Relaxed structures: WMoRuPt

In WMoRuPt, every Ru atom was replaced by Cu, Rh or Ir. Each began in the structure of WMoRuPt, and the atoms and the lattice relaxed within its symmetry.

WMoRuPt (Pmmm), relaxed in optPBE-vdW (VASP):
{"group": "Pmmm", "cell": {"a": 3.923, "b": 3.933, "c": 3.959}, "sites": [["Mo", "1f", 0.5, 0.5, 0], ["Pt", "1g", 0, 0.5, 0.5], ["Ru", "1d", 0.5, 0, 0.5], ["W", "1a", 0, 0, 0]]}

WMoRuPt (Pmmm), relaxed in LDA (GPAW):
{"group": "Pmmm", "cell": {"a": 3.84, "b": 3.85, "c": 3.879}, "sites": [["Mo", "1f", 0.5, 0.5, 0], ["Pt", "1g", 0, 0.5, 0.5], ["Ru", "1d", 0.5, 0, 0.5], ["W", "1a", 0, 0, 0]]}

WMoCuPt (Pmmm), relaxed in PBEsol (VASP):
{"group": "Pmmm", "cell": {"a": 3.675, "b": 3.793, "c": 4.104}, "sites": [["Cu", "1g", 0, 0.5, 0.5], ["Mo", "1f", 0.5, 0.5, 0], ["Pt", "1d", 0.5, 0, 0.5], ["W", "1a", 0, 0, 0]]}

WMoCuPt (Pmmm), relaxed in LDA (GPAW):
{"group": "Pmmm", "cell": {"a": 3.652, "b": 3.755, "c": 4.072}, "sites": [["Cu", "1g", 0, 0.5, 0.5], ["Mo", "1f", 0.5, 0.5, 0], ["Pt", "1d", 0.5, 0, 0.5], ["W", "1a", 0, 0, 0]]}

WMoRhPt (Pmmm), relaxed in PBEsol (VASP):
{"group": "Pmmm", "cell": {"a": 3.824, "b": 3.832, "c": 4.003}, "sites": [["Mo", "1f", 0.5, 0.5, 0], ["Pt", "1g", 0, 0.5, 0.5], ["Rh", "1d", 0.5, 0, 0.5], ["W", "1a", 0, 0, 0]]}

WMoRhPt (Pmmm), relaxed in LDA (GPAW):
{"group": "Pmmm", "cell": {"a": 3.798, "b": 3.807, "c": 3.974}, "sites": [["Mo", "1f", 0.5, 0.5, 0], ["Pt", "1g", 0, 0.5, 0.5], ["Rh", "1d", 0.5, 0, 0.5], ["W", "1a", 0, 0, 0]]}

WMoIrPt (Pmmm), relaxed in PBEsol (VASP):
{"group": "Pmmm", "cell": {"a": 3.84, "b": 3.855, "c": 3.998}, "sites": [["Ir", "1d", 0.5, 0, 0.5], ["Mo", "1f", 0.5, 0.5, 0], ["Pt", "1g", 0, 0.5, 0.5], ["W", "1a", 0, 0, 0]]}

WMoIrPt (Pmmm), relaxed in optPBE-vdW (VASP):
{"group": "Pmmm", "cell": {"a": 3.892, "b": 3.909, "c": 4.052}, "sites": [["Ir", "1d", 0.5, 0, 0.5], ["Mo", "1f", 0.5, 0.5, 0], ["Pt", "1g", 0, 0.5, 0.5], ["W", "1a", 0, 0, 0]]}

WMoIrPt (Pmmm), relaxed in LDA (GPAW):
{"group": "Pmmm", "cell": {"a": 3.812, "b": 3.828, "c": 3.967}, "sites": [["Ir", "1d", 0.5, 0, 0.5], ["Mo", "1f", 0.5, 0.5, 0], ["Pt", "1g", 0, 0.5, 0.5], ["W", "1a", 0, 0, 0]]}
